Relaxed structures: Ba2TaO4

Hydrostatic pressure was applied to Ba2TaO4. The atoms and the lattice relaxed at each pressure.

Ba2TaO4 (I4/mmm), relaxed in BLYP (VASP):
{"group": "I4/mmm", "cell": {"a": 4.167, "c": 13.658}, "sites": [["Ba", "4e", 0, 0, 0.3519], ["O", "4c", 0, 0.5, 0], ["O", "4e", 0, 0, 0.1524], ["Ta", "2a", 0, 0, 0]]}

Ba2TaO4 (I4/mmm), relaxed in OFR2 (VASP):
{"group": "I4/mmm", "cell": {"a": 4.07, "c": 13.297}, "sites": [["Ba", "4e", 0, 0, 0.3513], ["O", "4c", 0, 0.5, 0], ["O", "4e", 0, 0, 0.153], ["Ta", "2a", 0, 0, 0]]}

Ba2TaO4 (I4/mmm), relaxed in r2SCAN+D3(BJ) (our DFT code):
{"group": "I4/mmm", "cell": {"a": 4.074, "c": 13.375}, "sites": [["Ba", "4e", 0, 0, 0.3506], ["O", "4c", 0, 0.5, 0], ["O", "4e", 0, 0, 0.1514], ["Ta", "2a", 0, 0, 0]]}

Ba2TaO4 (I4/mmm), relaxed in HSE06 (our DFT code):
{"group": "I4/mmm", "cell": {"a": 4.107, "c": 13.271}, "sites": [["Ba", "4e", 0, 0, 0.3535], ["O", "4c", 0, 0.5, 0], ["O", "4e", 0, 0, 0.1509], ["Ta", "2a", 0, 0, 0]]}

Ba2TaO4 (I4/mmm), at 2 GPa, relaxed in r2SCAN (our DFT code):
{"group": "I4/mmm", "cell": {"a": 4.067, "c": 13.345}, "sites": [["Ba", "4e", 0, 0, 0.3504], ["O", "4c", 0, 0.5, 0], ["O", "4e", 0, 0, 0.1516], ["Ta", "2a", 0, 0, 0]]}

Ba2TaO4 (I4/mmm), at 2 GPa, relaxed in PBEsol (our DFT code):
{"group": "I4/mmm", "cell": {"a": 4.045, "c": 13.201}, "sites": [["Ba", "4e", 0, 0, 0.351], ["O", "4c", 0, 0.5, 0], ["O", "4e", 0, 0, 0.1532], ["Ta", "2a", 0, 0, 0]]}

Ba2TaO4 (I4/mmm), at 2 GPa, relaxed in BLYP (VASP):
{"group": "I4/mmm", "cell": {"a": 4.144, "c": 13.567}, "sites": [["Ba", "4e", 0, 0, 0.3514], ["O", "4c", 0, 0.5, 0], ["O", "4e", 0, 0, 0.1532], ["Ta", "2a", 0, 0, 0]]}

Ba2TaO4 (I4/mmm), at 2 GPa, relaxed in OFR2 (VASP):
{"group": "I4/mmm", "cell": {"a": 4.052, "c": 13.222}, "sites": [["Ba", "4e", 0, 0, 0.351], ["O", "4c", 0, 0.5, 0], ["O", "4e", 0, 0, 0.1536], ["Ta", "2a", 0, 0, 0]]}

Ba2TaO4 (I4/mmm), at 2 GPa, relaxed in r2SCAN+D3(BJ) (our DFT code):
{"group": "I4/mmm", "cell": {"a": 4.056, "c": 13.299}, "sites": [["Ba", "4e", 0, 0, 0.3503], ["O", "4c", 0, 0.5, 0], ["O", "4e", 0, 0, 0.152], ["Ta", "2a", 0, 0, 0]]}

Ba2TaO4 (I4/mmm), at 2 GPa, relaxed in HSE06 (our DFT code):
{"group": "I4/mmm", "cell": {"a": 4.071, "c": 13.255}, "sites": [["Ba", "4e", 0, 0, 0.3512], ["O", "4c", 0, 0.5, 0], ["O", "4e", 0, 0, 0.1511], ["Ta", "2a", 0, 0, 0]]}

Ba2TaO4 (I4/mmm), at 4 GPa, relaxed in r2SCAN (our DFT code):
{"group": "I4/mmm", "cell": {"a": 4.049, "c": 13.273}, "sites": [["Ba", "4e", 0, 0, 0.3501], ["O", "4c", 0, 0.5, 0], ["O", "4e", 0, 0, 0.1522], ["Ta", "2a", 0, 0, 0]]}

Ba2TaO4 (I4/mmm), at 4 GPa, relaxed in PBEsol (our DFT code):
{"group": "I4/mmm", "cell": {"a": 4.028, "c": 13.131}, "sites": [["Ba", "4e", 0, 0, 0.3507], ["O", "4c", 0, 0.5, 0], ["O", "4e", 0, 0, 0.1538], ["Ta", "2a", 0, 0, 0]]}

Ba2TaO4 (I4/mmm), at 4 GPa, relaxed in BLYP (VASP):
{"group": "I4/mmm", "cell": {"a": 4.123, "c": 13.483}, "sites": [["Ba", "4e", 0, 0, 0.351], ["O", "4c", 0, 0.5, 0], ["O", "4e", 0, 0, 0.1539], ["Ta", "2a", 0, 0, 0]]}

Ba2TaO4 (I4/mmm), at 4 GPa, relaxed in OFR2 (VASP):
{"group": "I4/mmm", "cell": {"a": 4.034, "c": 13.153}, "sites": [["Ba", "4e", 0, 0, 0.3507], ["O", "4c", 0, 0.5, 0], ["O", "4e", 0, 0, 0.1542], ["Ta", "2a", 0, 0, 0]]}

Ba2TaO4 (I4/mmm), at 4 GPa, relaxed in r2SCAN+D3(BJ) (our DFT code):
{"group": "I4/mmm", "cell": {"a": 4.039, "c": 13.229}, "sites": [["Ba", "4e", 0, 0, 0.35], ["O", "4c", 0, 0.5, 0], ["O", "4e", 0, 0, 0.1526], ["Ta", "2a", 0, 0, 0]]}

Ba2TaO4 (I4/mmm), at 4 GPa, relaxed in HSE06 (our DFT code):
{"group": "I4/mmm", "cell": {"a": 4.049, "c": 13.201}, "sites": [["Ba", "4e", 0, 0, 0.3503], ["O", "4c", 0, 0.5, 0], ["O", "4e", 0, 0, 0.1516], ["Ta", "2a", 0, 0, 0]]}

Ba2TaO4 (I4/mmm), at 6 GPa, relaxed in r2SCAN (our DFT code):
{"group": "I4/mmm", "cell": {"a": 4.033, "c": 13.206}, "sites": [["Ba", "4e", 0, 0, 0.3499], ["O", "4c", 0, 0.5, 0], ["O", "4e", 0, 0, 0.1528], ["Ta", "2a", 0, 0, 0]]}

Ba2TaO4 (I4/mmm), at 6 GPa, relaxed in PBEsol (our DFT code):
{"group": "I4/mmm", "cell": {"a": 4.012, "c": 13.066}, "sites": [["Ba", "4e", 0, 0, 0.3505], ["O", "4c", 0, 0.5, 0], ["O", "4e", 0, 0, 0.1543], ["Ta", "2a", 0, 0, 0]]}

Ba2TaO4 (I4/mmm), at 6 GPa, relaxed in BLYP (VASP):
{"group": "I4/mmm", "cell": {"a": 4.104, "c": 13.407}, "sites": [["Ba", "4e", 0, 0, 0.3507], ["O", "4c", 0, 0.5, 0], ["O", "4e", 0, 0, 0.1545], ["Ta", "2a", 0, 0, 0]]}

Ba2TaO4 (I4/mmm), at 6 GPa, relaxed in OFR2 (VASP):
{"group": "I4/mmm", "cell": {"a": 4.019, "c": 13.09}, "sites": [["Ba", "4e", 0, 0, 0.3505], ["O", "4c", 0, 0.5, 0], ["O", "4e", 0, 0, 0.1547], ["Ta", "2a", 0, 0, 0]]}

Ba2TaO4 (I4/mmm), at 6 GPa, relaxed in r2SCAN+D3(BJ) (our DFT code):
{"group": "I4/mmm", "cell": {"a": 4.023, "c": 13.166}, "sites": [["Ba", "4e", 0, 0, 0.3497], ["O", "4c", 0, 0.5, 0], ["O", "4e", 0, 0, 0.1531], ["Ta", "2a", 0, 0, 0]]}

Ba2TaO4 (I4/mmm), at 6 GPa, relaxed in HSE06 (our DFT code):
{"group": "I4/mmm", "cell": {"a": 4.029, "c": 13.152}, "sites": [["Ba", "4e", 0, 0, 0.3497], ["O", "4c", 0, 0.5, 0], ["O", "4e", 0, 0, 0.1522], ["Ta", "2a", 0, 0, 0]]}
